Relaxed structures: SnGeO4

In SnGeO4, every Sn atom was replaced by Si or Pb. Each began in the structure of SnGeO4, and the atoms and the lattice relaxed within its symmetry.

SnGeO4 (I-4m2), relaxed in PBEsol+D3(BJ) (GPAW):
{"group": "I-4m2", "cell": {"a": 3.857, "c": 9.665}, "sites": [["Ge", "2a", 0, 0, 0], ["O", "4e", 0, 0, 0.1934], ["O", "4f", 0, 0.5, 0.5348], ["Sn", "2d", 0, 0.5, 0.75]]}

SnGeO4 (I-4m2), relaxed in rSCAN (VASP):
{"group": "I-4m2", "cell": {"a": 3.857, "c": 9.677}, "sites": [["Ge", "2a", 0, 0, 0], ["O", "4e", 0, 0, 0.1931], ["O", "4f", 0, 0.5, 0.5347], ["Sn", "2d", 0, 0.5, 0.75]]}

SiGeO4 (I-4m2), relaxed in r2SCAN (our DFT code):
{"group": "I-4m2", "cell": {"a": 3.593, "c": 8.773}, "sites": [["Ge", "2a", 0, 0, 0], ["O", "4e", 0, 0, 0.2153], ["O", "4f", 0, 0.5, 0.5509], ["Si", "2d", 0, 0.5, 0.75]]}

SiGeO4 (I-4m2), relaxed in PBEsol+D3(BJ) (GPAW):
{"group": "I-4m2", "cell": {"a": 3.609, "c": 8.81}, "sites": [["Ge", "2a", 0, 0, 0], ["O", "4e", 0, 0, 0.2153], ["O", "4f", 0, 0.5, 0.551], ["Si", "2d", 0, 0.5, 0.75]]}

SiGeO4 (I-4m2), relaxed in rSCAN (VASP):
{"group": "I-4m2", "cell": {"a": 3.596, "c": 8.811}, "sites": [["Ge", "2a", 0, 0, 0], ["O", "4e", 0, 0, 0.2156], ["O", "4f", 0, 0.5, 0.5521], ["Si", "2d", 0, 0.5, 0.75]]}

PbGeO4 (I-4m2), unstable to distortion according to a learned potential, relaxed in PBEsol (our DFT code):
{"group": "I-4m2", "cell": {"a": 3.967, "c": 10.111}, "sites": [["Ge", "2a", 0, 0, 0], ["O", "4e", 0, 0, 0.1824], ["O", "4f", 0, 0.5, 0.5313], ["Pb", "2d", 0, 0.5, 0.75]]}

PbGeO4 (I-4m2), unstable to distortion according to a learned potential, relaxed in PBEsol+D3(BJ) (GPAW):
{"group": "I-4m2", "cell": {"a": 3.935, "c": 10.096}, "sites": [["Ge", "2a", 0, 0, 0], ["O", "4e", 0, 0, 0.1835], ["O", "4f", 0, 0.5, 0.5312], ["Pb", "2d", 0, 0.5, 0.75]]}

PbGeO4 (I-4m2), held on the lattice of SnGeO4, relaxed in r2SCAN (our DFT code):
{"group": "I-4m2", "cell": {"a": 3.86, "c": 9.656}, "sites": [["Ge", "2a", 0, 0, 0], ["O", "4e", 0, 0, 0.1867], ["O", "4f", 0, 0.5, 0.5242], ["Pb", "2d", 0, 0.5, 0.75]]}

PbGeO4 (I-4m2), held on the lattice of SnGeO4, relaxed in PBEsol (our DFT code):
{"group": "I-4m2", "cell": {"a": 3.875, "c": 9.709}, "sites": [["Ge", "2a", 0, 0, 0], ["O", "4e", 0, 0, 0.1865], ["O", "4f", 0, 0.5, 0.5254], ["Pb", "2d", 0, 0.5, 0.75]]}

PbGeO4 (I-4m2), held on the lattice of SnGeO4, relaxed in PBEsol+D3(BJ) (GPAW):
{"group": "I-4m2", "cell": {"a": 3.857, "c": 9.664}, "sites": [["Ge", "2a", 0, 0, 0], ["O", "4e", 0, 0, 0.1882], ["O", "4f", 0, 0.5, 0.5251], ["Pb", "2d", 0, 0.5, 0.75]]}
